Crystal record: TiNbSi4 (F222)

This crystal was derived from TiVSi4 (F222; itself made from TiSi2 by substitution) by replacing V by Nb.

The geometry is from PBE (VASP, 500 eV cutoff) under symmetry constraints. Values from the machine-learned potential MACE-MPA-0 follow a separate relaxation.

Computing times, on virtual CPUs of a shared server
Method | k-points | One run
PBE (VASP) | 10×10×10 | 4.1 min on 1 CPU
r2SCAN (VASP) | 10×10×10 | 4.5 min on 4 CPUs
MACE-MPA-0 | n/a | under 1 s on 1 CPU
One run is the wall time to compute the 6-atom cell from scratch, at fixed geometry with those k-points, plus any analysis of its bands, orbitals and charges, which differs between methods.

The density of states is a broadened average over interpolated bands, and can be 20% or more from the value at the Fermi level itself.

Property | Method and value
Formation energy (eV/atom) | PBE gives −0.559, MACE-MPA-0 gives −0.563
Volume per atom (Å³) | PBE gives 14.45, MACE-MPA-0 gives 14.50
Bulk modulus (GPa) | MACE-MPA-0 gives 183
Density of states at E_F (states/eV per atom) | PBE gives 0.26

It has no band gap in PBE, and the states at the Fermi level are mainly Ti d and Nb d.

At 0 K, MACE-MPA-0 finds no imaginary vibration in a supercell of 48 atoms.

data_TiNbSi4
_symmetry_space_group_name_H-M 'F222'
_symmetry_Int_Tables_number 22
_cell_length_a 4.819
_cell_length_b 8.332
_cell_length_c 8.639
_cell_angle_alpha 90
_cell_angle_beta 90
_cell_angle_gamma 90
loop_
_atom_site_label
_atom_site_fract_x
_atom_site_fract_y
_atom_site_fract_z
Si1 0 0.161 0
Si2 0.25 0.0951 0.25
Ti1 0.25 0.25 0.75
Nb1 0 0 0.5